Computed properties of ReSTe (Pm)

This crystal was modelled from MoSTe (Pm; itself made from MoTe2 by substitution) by replacing Mo by Re.

rev-vdW-DF2: plane-wave DFT (VASP), gave the structure
r2SCAN: meta-GGA DFT (VASP), at the rev-vdW-DF2 geometry

Computing times, on virtual CPUs of a shared server
Method | k-points | One run
rev-vdW-DF2 (VASP) | 6×10×3 | 4.3 min on 8 CPUs
r2SCAN (VASP) | 6×10×3 | 6.2 min on 8 CPUs
One run is the wall time to compute the 12-atom cell from scratch, at fixed geometry with those k-points, plus any analysis of its bands, orbitals and charges, which differs between methods.

A machine-learned potential finds that this structure, once disturbed, distorts and gains at least 17 meV per atom. The density of states is a broadened average over interpolated bands, and can be 20% or more from the value at the Fermi level itself. The formation energy's elemental references include the S8 molecule.

The crystal is monoclinic (Pm). Its primitive cell in fractional coordinates:
a, b, c = 6.079, 3.197, 13.278 Å; α, β, γ = 90°, 89.92°, 90°
S 0.632 0 0.8595
S 0.8493 0.5 0.1102
S 0.1486 0.5 0.8881
S 0.1436 0.5 0.6418
Re 0.8613 0.5 0.7654
Re 0.7407 0 0.2333
Re 0.2696 0 0.7646
Re 0.1236 0.5 0.2355
Te 0.862 0.5 0.3969
Te 0.6278 0 0.6368
Te 0.3734 0 0.3559
Te 0.368 0 0.1121

Property | Method and value
Formation energy (eV/atom) | rev-vdW-DF2 gives −0.178
Volume per atom (Å³) | rev-vdW-DF2 gives 21.51
Density of states within 0.4 eV of E_F (states/eV per atom) | rev-vdW-DF2 gives 0.34, r2SCAN gives 0.30

It has no band gap in rev-vdW-DF2, and the states at the Fermi level are mainly Re d.